Relaxed structures: YPtSb

In YPtSb, one Sb atom in 8 was replaced by As, Sn or Pb. All runs used one cell of 24 atoms, in which the atoms and the lattice relaxed.

As substituting for Sb in YPtSb (F-43m), 1 in 8, relaxed in PBE (VASP):
{"group": "F-43m", "cell": {"a": 13.191}, "sites": [["As", "4a", 0, 0, 0], ["Pt", "16e", 0.1247, 0.1247, 0.3753], ["Pt", "16e", 0.1252, 0.1252, 0.8748], ["Sb", "4b", 0, 0, 0.5], ["Sb", "24g", 0.0008, 0.25, 0.25], ["Y", "4c", 0.25, 0.25, 0.25], ["Y", "4d", 0.25, 0.25, 0.75], ["Y", "24f", 0, 0, 0.2473]]}

Sn substituting for Sb in YPtSb (F-43m), 1 in 8, relaxed in PBE (VASP):
{"group": "F-43m", "cell": {"a": 13.241}, "sites": [["Pt", "16e", 0.1246, 0.1246, 0.8754], ["Pt", "16e", 0.1254, 0.1254, 0.3746], ["Sb", "4b", 0, 0, 0.5], ["Sb", "24g", 0.0006, 0.25, 0.75], ["Sn", "4a", 0, 0, 0], ["Y", "4c", 0.25, 0.25, 0.25], ["Y", "4d", 0.25, 0.25, 0.75], ["Y", "24f", 0, 0, 0.2492]]}

Pb substituting for Sb in YPtSb (F-43m), 1 in 8, relaxed in PBE (VASP):
{"group": "F-43m", "cell": {"a": 13.264}, "sites": [["Pb", "4a", 0, 0, 0], ["Pt", "16e", 0.1254, 0.1254, 0.3746], ["Pt", "16e", 0.1267, 0.1267, 0.8733], ["Sb", "4b", 0, 0, 0.5], ["Sb", "24g", 0.0004, 0.25, 0.75], ["Y", "4c", 0.25, 0.25, 0.25], ["Y", "4d", 0.25, 0.25, 0.75], ["Y", "24f", 0, 0, 0.2496]]}
